Relaxed structures: Ta3Ti

Films of Ta3Ti with (110) faces were cut to different thicknesses. Each has the bulk's composition, and bare surfaces. The in-plane lattice was held at the bulk's, and all atoms relaxed.

The (110) surface of Ta3Ti (Fm-3m), 4.7 Å film, relaxed in PBE:
8
Lattice="4.666 0 0 0 6.5987 0 0 0 15.3337" pbc="T T F"
Ti 2.333 3.299 6.437
Ta 2.333 0 6.562
Ta 0 1.598 6.734
Ta 0 5.001 6.734
Ta 2.333 1.702 8.599
Ta 2.333 4.897 8.599
Ta 0 3.299 8.771
Ti 0 0 8.896

The (110) surface of Ta3Ti (Fm-3m), 7.0 Å film, relaxed in PBE:
12
Lattice="4.666 0 0 0 6.5987 0 0 0 17.6673" pbc="T T F"
Ti 2.333 3.299 6.548
Ta 2.333 0 6.61
Ta 0 1.632 6.602
Ta 0 4.967 6.602
Ti 0 0 8.834
Ta 2.333 1.64 8.834
Ta 0 3.299 8.834
Ta 2.333 4.958 8.834
Ta 2.333 0 11.057
Ta 0 1.632 11.065
Ti 2.333 3.299 11.12
Ta 0 4.967 11.065

The (110) surface of Ta3Ti (Fm-3m), 9.3 Å film, relaxed in PBE:
16
Lattice="4.666 0 0 0 6.5987 0 0 0 20.0009" pbc="T T F"
Ti 2.333 3.299 6.526
Ta 2.333 0 6.634
Ta 0 1.648 6.63
Ta 0 4.951 6.63
Ti 0 0 8.83
Ta 2.333 1.642 8.797
Ta 0 3.299 8.849
Ta 2.333 4.957 8.797
Ta 2.333 0 11.152
Ta 0 1.658 11.204
Ti 2.333 3.299 11.171
Ta 0 4.941 11.204
Ta 2.333 1.652 13.371
Ta 0 3.299 13.367
Ta 2.333 4.947 13.371
Ti 0 0 13.475
